Relaxed structures: Sn3GeSi8

A uniaxial stress strained Sn3GeSi8 along [001]. Positive strain is tensile. Indices refer to the conventional cell of the ordered crystal (Cm). The atoms and the rest of the lattice relaxed, so that the only stress is the imposed one.

Sn3GeSi8 (Cm), relaxed in r2SCAN (VASP):
{"group": "Cm", "cell": {"a": 11.189, "b": 4.017, "c": 13.515, "beta": 90.09}, "sites": [["Ge", "2a", 0.4274, 0, 0.6612], ["Si", "2a", 0.0302, 0, 0.604], ["Si", "2a", 0.0312, 0, 0.8915], ["Si", "2a", 0.0846, 0.5, 0.3547], ["Si", "2a", 0.2371, 0, 0.5658], ["Si", "2a", 0.239, 0, 0.9293], ["Si", "2a", 0.2464, 0.5, 0.4661], ["Si", "2a", 0.2496, 0.5, 0.0278], ["Si", "2a", 0.4293, 0, 0.8398], ["Sn", "2a", 0.0918, 0.5, 0.1653], ["Sn", "2a", 0.4659, 0.5, 0.077], ["Sn", "2a", 0.4675, 0.5, 0.4174]]}

Sn3GeSi8 (Cm), relaxed in PBEsol (VASP):
{"group": "Cm", "cell": {"a": 11.177, "b": 3.995, "c": 13.482, "beta": 90.05}, "sites": [["Ge", "2a", 0.4266, 0, 0.6614], ["Si", "2a", 0.0302, 0, 0.6054], ["Si", "2a", 0.0321, 0, 0.8889], ["Si", "2a", 0.0847, 0.5, 0.3555], ["Si", "2a", 0.237, 0, 0.5667], ["Si", "2a", 0.2394, 0, 0.9286], ["Si", "2a", 0.246, 0.5, 0.4673], ["Si", "2a", 0.2487, 0.5, 0.027], ["Si", "2a", 0.429, 0, 0.8399], ["Sn", "2a", 0.093, 0.5, 0.1662], ["Sn", "2a", 0.4663, 0.5, 0.0742], ["Sn", "2a", 0.4669, 0.5, 0.4187]]}

Sn3GeSi8 (Cm), relaxed in LDA (CP2K):
{"group": "Cm", "cell": {"a": 11.071, "b": 3.966, "c": 13.304, "beta": 90.14}, "sites": [["Ge", "2a", 0.4276, 0, 0.6611], ["Si", "2a", 0.0302, 0, 0.6039], ["Si", "2a", 0.0316, 0, 0.8917], ["Si", "2a", 0.0834, 0.5, 0.3544], ["Si", "2a", 0.2374, 0, 0.5662], ["Si", "2a", 0.2397, 0, 0.9293], ["Si", "2a", 0.2466, 0.5, 0.4657], ["Si", "2a", 0.2501, 0.5, 0.0288], ["Si", "2a", 0.4295, 0, 0.84], ["Sn", "2a", 0.0907, 0.5, 0.1645], ["Sn", "2a", 0.4663, 0.5, 0.0775], ["Sn", "2a", 0.467, 0.5, 0.4169]]}

Sn3GeSi8 (Cm), -0.75% uniaxial strain along [001], relaxed in r2SCAN (VASP):
{"group": "Cm", "cell": {"a": 11.204, "b": 4.023, "c": 13.413, "beta": 90.11}, "sites": [["Ge", "2a", 0.4275, 0, 0.661], ["Si", "2a", 0.0303, 0, 0.6044], ["Si", "2a", 0.0314, 0, 0.8912], ["Si", "2a", 0.0842, 0.5, 0.355], ["Si", "2a", 0.237, 0, 0.5661], ["Si", "2a", 0.2391, 0, 0.9289], ["Si", "2a", 0.2463, 0.5, 0.4662], ["Si", "2a", 0.2499, 0.5, 0.0276], ["Si", "2a", 0.4296, 0, 0.8401], ["Sn", "2a", 0.0921, 0.5, 0.1651], ["Sn", "2a", 0.4657, 0.5, 0.0775], ["Sn", "2a", 0.4669, 0.5, 0.4168]]}

Sn3GeSi8 (Cm), -0.75% uniaxial strain along [001], relaxed in PBEsol (VASP):
{"group": "Cm", "cell": {"a": 11.187, "b": 4.006, "c": 13.381, "beta": 90.07}, "sites": [["Ge", "2a", 0.4269, 0, 0.6611], ["Si", "2a", 0.0303, 0, 0.6058], ["Si", "2a", 0.0323, 0, 0.8887], ["Si", "2a", 0.0843, 0.5, 0.3558], ["Si", "2a", 0.2369, 0, 0.5669], ["Si", "2a", 0.2394, 0, 0.9284], ["Si", "2a", 0.246, 0.5, 0.4674], ["Si", "2a", 0.249, 0.5, 0.0268], ["Si", "2a", 0.4294, 0, 0.8402], ["Sn", "2a", 0.0929, 0.5, 0.1659], ["Sn", "2a", 0.4661, 0.5, 0.075], ["Sn", "2a", 0.4665, 0.5, 0.418]]}

Sn3GeSi8 (Cm), -0.75% uniaxial strain along [001], relaxed in LDA (CP2K):
{"group": "Cm", "cell": {"a": 11.086, "b": 3.973, "c": 13.203, "beta": 90.16}, "sites": [["Ge", "2a", 0.4277, 0, 0.6608], ["Si", "2a", 0.0303, 0, 0.6043], ["Si", "2a", 0.0319, 0, 0.8914], ["Si", "2a", 0.0829, 0.5, 0.3547], ["Si", "2a", 0.2373, 0, 0.5665], ["Si", "2a", 0.2398, 0, 0.929], ["Si", "2a", 0.2465, 0.5, 0.4658], ["Si", "2a", 0.2505, 0.5, 0.0287], ["Si", "2a", 0.4298, 0, 0.8403], ["Sn", "2a", 0.0908, 0.5, 0.1643], ["Sn", "2a", 0.4662, 0.5, 0.0781], ["Sn", "2a", 0.4664, 0.5, 0.4163]]}

Sn3GeSi8 (Cm), -1.5% uniaxial strain along [001], relaxed in r2SCAN (VASP):
{"group": "Cm", "cell": {"a": 11.22, "b": 4.028, "c": 13.311, "beta": 90.13}, "sites": [["Ge", "2a", 0.4275, 0, 0.6607], ["Si", "2a", 0.0303, 0, 0.6046], ["Si", "2a", 0.0317, 0, 0.8909], ["Si", "2a", 0.0838, 0.5, 0.3554], ["Si", "2a", 0.2368, 0, 0.5665], ["Si", "2a", 0.2393, 0, 0.9286], ["Si", "2a", 0.2462, 0.5, 0.4664], ["Si", "2a", 0.2503, 0.5, 0.0274], ["Si", "2a", 0.4299, 0, 0.8404], ["Sn", "2a", 0.0923, 0.5, 0.1649], ["Sn", "2a", 0.4656, 0.5, 0.0781], ["Sn", "2a", 0.4663, 0.5, 0.4161]]}

Sn3GeSi8 (Cm), -1.5% uniaxial strain along [001], relaxed in PBEsol (VASP):
{"group": "Cm", "cell": {"a": 11.199, "b": 4.015, "c": 13.28, "beta": 90.09}, "sites": [["Ge", "2a", 0.427, 0, 0.6608], ["Si", "2a", 0.0303, 0, 0.6061], ["Si", "2a", 0.0327, 0, 0.8883], ["Si", "2a", 0.0837, 0.5, 0.3561], ["Si", "2a", 0.2367, 0, 0.5672], ["Si", "2a", 0.2396, 0, 0.9281], ["Si", "2a", 0.2458, 0.5, 0.4676], ["Si", "2a", 0.2495, 0.5, 0.0266], ["Si", "2a", 0.4299, 0, 0.8406], ["Sn", "2a", 0.0931, 0.5, 0.1656], ["Sn", "2a", 0.4659, 0.5, 0.4173], ["Sn", "2a", 0.466, 0.5, 0.0756]]}

Sn3GeSi8 (Cm), -1.5% uniaxial strain along [001], relaxed in LDA (CP2K):
{"group": "Cm", "cell": {"a": 11.101, "b": 3.979, "c": 13.103, "beta": 90.18}, "sites": [["Ge", "2a", 0.4278, 0, 0.6604], ["Si", "2a", 0.0303, 0, 0.6046], ["Si", "2a", 0.0322, 0, 0.891], ["Si", "2a", 0.0825, 0.5, 0.3551], ["Si", "2a", 0.2371, 0, 0.5668], ["Si", "2a", 0.2399, 0, 0.9286], ["Si", "2a", 0.2464, 0.5, 0.466], ["Si", "2a", 0.2508, 0.5, 0.0285], ["Si", "2a", 0.4301, 0, 0.8406], ["Sn", "2a", 0.091, 0.5, 0.1641], ["Sn", "2a", 0.4658, 0.5, 0.4157], ["Sn", "2a", 0.4661, 0.5, 0.0786]]}

Sn3GeSi8 (Cm), -2.25% uniaxial strain along [001], relaxed in r2SCAN (VASP):
{"group": "Cm", "cell": {"a": 11.236, "b": 4.034, "c": 13.21, "beta": 90.15}, "sites": [["Ge", "2a", 0.4276, 0, 0.6603], ["Si", "2a", 0.0303, 0, 0.6049], ["Si", "2a", 0.0321, 0, 0.8906], ["Si", "2a", 0.0833, 0.5, 0.3558], ["Si", "2a", 0.2366, 0, 0.5668], ["Si", "2a", 0.2395, 0, 0.9282], ["Si", "2a", 0.246, 0.5, 0.4666], ["Si", "2a", 0.2507, 0.5, 0.0272], ["Si", "2a", 0.4303, 0, 0.8407], ["Sn", "2a", 0.0927, 0.5, 0.1647], ["Sn", "2a", 0.4655, 0.5, 0.0787], ["Sn", "2a", 0.4656, 0.5, 0.4155]]}

Sn3GeSi8 (Cm), -2.25% uniaxial strain along [001], relaxed in PBEsol (VASP):
{"group": "Cm", "cell": {"a": 11.213, "b": 4.023, "c": 13.179, "beta": 90.11}, "sites": [["Ge", "2a", 0.427, 0, 0.6605], ["Si", "2a", 0.0302, 0, 0.6065], ["Si", "2a", 0.0331, 0, 0.8878], ["Si", "2a", 0.0831, 0.5, 0.3565], ["Si", "2a", 0.2364, 0, 0.5675], ["Si", "2a", 0.2398, 0, 0.9278], ["Si", "2a", 0.2456, 0.5, 0.4678], ["Si", "2a", 0.2499, 0.5, 0.0263], ["Si", "2a", 0.4303, 0, 0.841], ["Sn", "2a", 0.0933, 0.5, 0.1653], ["Sn", "2a", 0.4652, 0.5, "5/12"], ["Sn", "2a", 0.466, 0.5, 0.0762]]}

Sn3GeSi8 (Cm), -2.25% uniaxial strain along [001], relaxed in LDA (CP2K):
{"group": "Cm", "cell": {"a": 11.116, "b": 3.986, "c": 13.004, "beta": 90.2}, "sites": [["Ge", "2a", 0.4279, 0, 0.6601], ["Si", "2a", 0.0303, 0, 0.6049], ["Si", "2a", 0.0325, 0, 0.8906], ["Si", "2a", 0.082, 0.5, 0.3554], ["Si", "2a", 0.2369, 0, 0.5672], ["Si", "2a", 0.2401, 0, 0.9283], ["Si", "2a", 0.2462, 0.5, 0.4661], ["Si", "2a", 0.2512, 0.5, 0.0283], ["Si", "2a", 0.4305, 0, 0.841], ["Sn", "2a", 0.0913, 0.5, 0.1638], ["Sn", "2a", 0.4652, 0.5, 0.4151], ["Sn", "2a", 0.466, 0.5, 0.0792]]}

Sn3GeSi8 (Cm), -2.25% uniaxial strain along [001], other dimensions held, relaxed in r2SCAN (VASP):
{"group": "Cm", "cell": {"a": 11.189, "b": 4.017, "c": 13.21, "beta": 90.09}, "sites": [["Ge", "2a", 0.4272, 0, 0.6606], ["Si", "2a", 0.0299, 0, 0.6048], ["Si", "2a", 0.0323, 0, 0.8904], ["Si", "2a", 0.0835, 0.5, 0.3556], ["Si", "2a", 0.2364, 0, 0.567], ["Si", "2a", 0.2397, 0, 0.9281], ["Si", "2a", 0.2457, 0.5, 0.4668], ["Si", "2a", 0.2507, 0.5, 0.0271], ["Si", "2a", 0.4304, 0, 0.8406], ["Sn", "2a", 0.0933, 0.5, 0.165], ["Sn", "2a", 0.4653, 0.5, 0.4154], ["Sn", "2a", 0.4657, 0.5, 0.0786]]}

Sn3GeSi8 (Cm), -2.25% uniaxial strain along [001], other dimensions held, relaxed in PBEsol (VASP):
{"group": "Cm", "cell": {"a": 11.177, "b": 3.995, "c": 13.179, "beta": 90.05}, "sites": [["Ge", "2a", 0.4261, 0, 0.6608], ["Si", "2a", 0.0294, 0, 0.6062], ["Si", "2a", 0.0338, 0, 0.8875], ["Si", "2a", 0.0832, 0.5, 0.3564], ["Si", "2a", 0.2358, 0, 0.5681], ["Si", "2a", 0.2403, 0, 0.9276], ["Si", "2a", 0.245, 0.5, 0.4681], ["Si", "2a", 0.2504, 0.5, 0.0264], ["Si", "2a", 0.4305, 0, 0.8408], ["Sn", "2a", 0.0946, 0.5, 0.1659], ["Sn", "2a", 0.4643, 0.5, 0.4165], ["Sn", "2a", 0.4667, 0.5, 0.0758]]}

Sn3GeSi8 (Cm), -2.25% uniaxial strain along [001], other dimensions held, relaxed in LDA (CP2K):
{"group": "Cm", "cell": {"a": 11.071, "b": 3.967, "c": 13.004, "beta": 90.14}, "sites": [["Ge", "2a", 0.4274, 0, 0.6603], ["Si", "2a", 0.0299, 0, 0.6048], ["Si", "2a", 0.0327, 0, 0.8905], ["Si", "2a", 0.0822, 0.5, 0.3553], ["Si", "2a", 0.2367, 0, 0.5675], ["Si", "2a", 0.2403, 0, 0.9281], ["Si", "2a", 0.2459, 0.5, 0.4664], ["Si", "2a", 0.2512, 0.5, 0.0281], ["Si", "2a", 0.4306, 0, 0.8408], ["Sn", "2a", 0.0919, 0.5, 0.1642], ["Sn", "2a", 0.4649, 0.5, 0.415], ["Sn", "2a", 0.4662, 0.5, 0.0791]]}
